Crystal record: Ti2VSSe5 (P3m1)

Ti2VSSe5 was derived from Hf2VSSe5 (P3m1; itself made from HfSe2 by substitution) by replacing Hf by Ti.

Method
We optimised the atoms and lattice with plane-wave r2SCAN+D3(BJ) in VASP, keeping the symmetry. For comparison we relaxed it with rev-vdW-DF2 (VASP).

Computing times, on virtual CPUs of a shared Intel Xeon server
Method | k-points | One run
r2SCAN+D3(BJ) (VASP) | 10×10×2 | not given
r2SCAN+D3(BJ) (GPAW) | 10×10×2 | 4.9 min on 8 CPUs
rev-vdW-DF2 (VASP) | 10×10×2 | not given
r2SCAN+SOC (VASP) | 10×10×2 | not given
MS2 (VASP) | 10×10×2 | not given
TM (VASP) | 10×10×2 | not given
sX-LDA (VASP) | 6×6×1 | not given
PBEsol+DMFT (w2dynamics) | 12×12×2 | not given
One run is the wall time to compute the 9-atom cell from scratch, at fixed geometry with those k-points, plus any analysis of its bands, orbitals and charges, which differs between methods. DMFT's k-points and times are for primitive cells, which can have fewer atoms, and one run covers its bands and all the iterations of its loop.

r2SCAN+D3(BJ) tends to overstate a metal's moments. The formation energy's elemental references include the S8 molecule. The density of states is a broadened average over interpolated bands, and can be 20% or more from the value at the Fermi level itself. The spins were started parallel, and another order may lie lower.

Properties
Formation energy (eV/atom): r2SCAN+D3(BJ) gives −1.178, rev-vdW-DF2 gives −1.041
Spin moment per atom (μB): r2SCAN+D3(BJ) gives 0.12, rev-vdW-DF2 gives 0.11
Volume per atom (Å³): r2SCAN+D3(BJ) gives 20.83, rev-vdW-DF2 gives 20.44
Density of states at E_F (states/eV per atom): r2SCAN+D3(BJ) gives 0.34, rev-vdW-DF2 gives 0.42

It has no band gap in r2SCAN+D3(BJ), and the states at the Fermi level are mainly V d and Ti d. The hybrid HSE06+D3(BJ) in the program VASP has no result, as it failed a test of convergence. Dynamical mean-field theory (PBEsol+DMFT in w2dynamics; U = 3.7 eV and J = 0.57 eV on Ti d; U = 4.9 eV and J = 0.64 eV on V d; a static U of 3 eV on S p and 3 eV on Se p) describes the paramagnet at 600 K. Such results depend on U and J, and some true Mott insulators stay metals. The paramagnet is a metal whose quasiparticles are damped, so its mass enhancement is rough. It has a mass enhancement of 1.9 and unscreened d moments of up to 1.0 μB.

Structure
The crystal is trigonal (P3m1). Its primitive cell in POSCAR format:
Ti2VSSe5
1.0
3.4756 0 0
-1.7378 3.01 0
0 0 17.9181
S V Se Ti
1 1 5 2
Direct
0.3333 0.6667 0.7467
0 0 0.6756
0.6667 0.3333 0.2487
0.3333 0.6667 0.0809
0.6667 0.3333 0.589
0.3333 0.6667 0.4212
0.6667 0.3333 0.9084
0 0 0.9945
0 0 0.3351